Relaxed structures: Bi3GaO6

In Bi3GaO6, one O atom in 24 (site 2 of 3) was replaced by N, F or S. All runs used one cell of 40 atoms, in which the atoms and the lattice relaxed.

Bi3GaO6 (P21/c), relaxed in HSE06:
{"group": "P2_1/c", "cell": {"a": 5.523, "b": 6.158, "c": 9.709, "beta": 123.29}, "sites": [["Bi", "2a", 0, 0, 0], ["Bi", "4e", 0.224, 0.0364, 0.7352], ["Ga", "2d", 0.5, 0, 0.5], ["O", "4e", 0.1404, 0.1573, 0.4587], ["O", "4e", 0.2714, 0.7168, 0.4234], ["O", "4e", 0.4063, 0.0591, 0.2726]]}

F substituting for O (site 2 of 3) in Bi3GaO6 (P21/c), 1 in 24, relaxed in PBEsol:
40
Lattice="5.5228 6.2985 0.0802 -5.4985 6.2769 -0.0047 -5.3225 0.0402 8.0631" pbc="T T T"
Ga 2.858 3.332 0.061
Ga 2.779 9.377 0.122
O -1.013 2.094 0.301
O -0.939 8.55 0.267
O 3.752 5.038 0.594
O -1.819 4.674 0.846
Bi -0.019 3.51 1.803
O -3.469 2.613 1.864
O -3.249 9.163 1.858
Bi 0.033 9.748 1.94
O -4.768 5.823 2.175
Bi -2.622 6.429 2.168
O 0.696 5.855 2.312
Bi 2.819 6.602 2.318
O -0.92 1.623 3.383
O -0.839 8.033 3.432
O -1.672 5.315 3.836
O -1.686 11.558 3.914
Ga -5.432 6.276 4.03
Bi -2.635 9.265 3.988
Bi -2.59 3.054 4.063
Ga 0.075 6.327 4.139
O -3.666 7.219 4.212
O -3.683 1.012 4.304
O -4.55 4.528 4.665
O -4.454 11.023 4.907
Bi -8.162 5.831 5.8
Bi -2.727 5.968 5.867
O -5.985 6.656 5.9
O -0.678 6.79 5.931
Bi -5.312 3.01 6.174
O -1.896 3.661 6.263
Bi -5.217 9.263 6.257
O -1.855 9.961 6.361
O -3.521 7.791 7.429
F -8.835 7.913 7.519
O -4.314 4.191 7.843
O -4.258 10.447 7.885
Bi 0.124 6.334 8.07
Bi -5.296 6.481 8.056

S substituting for O (site 2 of 3) in Bi3GaO6 (P21/c), 1 in 24, relaxed in PBEsol:
40
Lattice="5.5853 6.4046 0.0692 -5.4764 6.3081 0.0787 -5.4112 0.0501 8.1958" pbc="T T T"
Ga -2.733 3.113 0.134
Ga 2.911 3.457 0.162
O -0.94 2.201 0.285
O -0.8 8.717 0.402
O -1.812 4.738 0.865
O -1.707 11.286 0.997
Bi 0.003 3.67 1.82
O -3.358 2.76 2.044
O -3.263 9.199 2.014
Bi 0.109 9.973 2.045
Bi -2.667 6.449 2.139
O -4.781 5.89 2.215
Bi 2.81 6.628 2.313
O 0.672 5.901 2.36
O -0.994 1.604 3.38
O -0.844 8.129 3.443
O -1.701 5.355 3.929
O -1.576 11.638 3.899
Bi -2.619 2.901 4.135
Ga -5.441 6.335 4.114
Bi -2.595 9.221 4.07
Ga 0.034 6.435 4.2
O -3.689 7.307 4.253
O 1.849 7.352 4.35
O -4.476 4.631 4.768
O -4.538 11.154 5.09
Bi -8.133 5.734 5.844
Bi -2.77 5.943 5.826
O -5.959 6.692 6.006
O -0.707 7.014 5.956
Bi -5.402 3.046 6.396
O -1.806 3.948 6.532
Bi -5.227 9.528 6.471
O -1.942 9.98 6.546
S -8.807 7.704 7.662
O -3.52 7.869 7.822
O -4.382 4.308 8.047
Bi -0.049 6.5 8.138
O -4.275 10.644 8.101
Bi -5.339 6.707 8.166
